Relaxed structures: InAlAsSb

In InAlAsSb, every Sb atom was replaced by N or Bi. Each began in the structure of InAlAsSb, and the atoms and the lattice relaxed within its symmetry.

InAlAsBi (R3m), held on the lattice of InAlAsSb, relaxed in PBE (VASP):
{"group": "R3m", "cell": {"a": 4.395, "c": 21.404}, "sites": [["Al", "3a", 0, 0, 0.4935], ["As", "3a", 0, 0, 0.3791], ["Bi", "3a", 0, 0, 0.8711], ["In", "3a", 0, 0, 0.0063]]}
